Relaxed structures: TiNbGe2Si2

Films of TiNbGe2Si2 with (100) faces were cut to different thicknesses. Each has the bulk's composition, and bare surfaces. Indices refer to the conventional cell of the ordered crystal (C2). The in-plane lattice was held at the bulk's, and all atoms relaxed.

TiNbGe2Si2 (C2), relaxed in PBE (GPAW):
{"group": "C2", "cell": {"a": 4.929, "b": 8.533, "c": 5.027, "beta": 119.28}, "sites": [["Ge", "2a", 0, 0.1606, 0], ["Ge", "2b", 0, 0.5845, 0.5], ["Nb", "2b", 0, 0.2521, 0.5], ["Si", "2a", 0, 0.8449, 0], ["Si", "2b", 0, 0.9106, 0.5], ["Ti", "2a", 0, 0.4973, 0]]}

The (100) surface of TiNbGe2Si2 (C2), 4.3 Å film, relaxed in PBE (GPAW):
12
Lattice="5.0269 0 0 0 8.5334 0 0 0 15.1486" pbc="T T F"
Si 4.084 3.946 6.304
Ge 3.71 0.485 6.365
Si 2.11 2.479 6.385
Ge 1.111 5.859 6.38
Ti 1.188 8.493 6.791
Nb 3.593 6.471 7.086
Nb 0.013 2.205 8.063
Ti 2.418 4.227 8.358
Ge 2.495 1.592 8.769
Ge 4.923 4.752 8.784
Si 1.496 6.745 8.763
Si 4.549 8.213 8.844

The (100) surface of TiNbGe2Si2 (C2), 6.4 Å film, relaxed in PBE (GPAW):
18
Lattice="5.0269 0 0 0 8.5334 0 0 0 17.2972" pbc="T T F"
Ge 3.725 0.614 6.321
Ge 1.227 5.799 6.294
Si 1.502 2.692 6.605
Si 3.929 3.714 6.572
Nb 3.707 6.418 6.608
Ti 1.181 8.507 6.579
Ge 2.404 1.281 8.649
Nb 4.917 2.176 8.649
Ti 2.404 4.256 8.649
Ge 4.917 5.061 8.649
Si 2.404 7.126 8.649
Si 4.917 7.814 8.649
Si 3.305 2.692 10.692
Si 0.879 3.714 10.725
Nb 1.101 6.418 10.689
Ti 3.627 8.507 10.718
Ge 1.083 0.614 10.976
Ge 3.581 5.799 11.003

The (100) surface of TiNbGe2Si2 (C2), 8.6 Å film, relaxed in PBE (GPAW):
24
Lattice="5.0269 0 0 0 8.5334 0 0 0 19.4458" pbc="T T F"
Ge 1.204 5.888 6.292
Ge 3.689 0.583 6.379
Si 3.863 3.773 6.404
Si 1.758 2.568 6.556
Nb 3.679 6.449 6.666
Ti 1.148 8.529 6.669
Nb 4.914 2.178 8.444
Ge 4.966 5.007 8.517
Ti 2.397 4.247 8.571
Ge 2.415 1.301 8.741
Si 2.262 7.148 8.71
Si 4.797 7.797 8.695
Si 3.748 2.881 10.736
Ge 3.595 5.568 10.705
Si 1.213 3.53 10.751
Ge 1.044 0.74 10.928
Ti 3.613 8.514 10.874
Nb 1.096 6.445 11.002
Nb 2.331 2.182 12.78
Ti 4.862 4.262 12.777
Si 4.252 6.835 12.89
Si 2.147 8.039 13.042
Ge 2.321 4.85 13.067
Ge 4.806 1.621 13.154
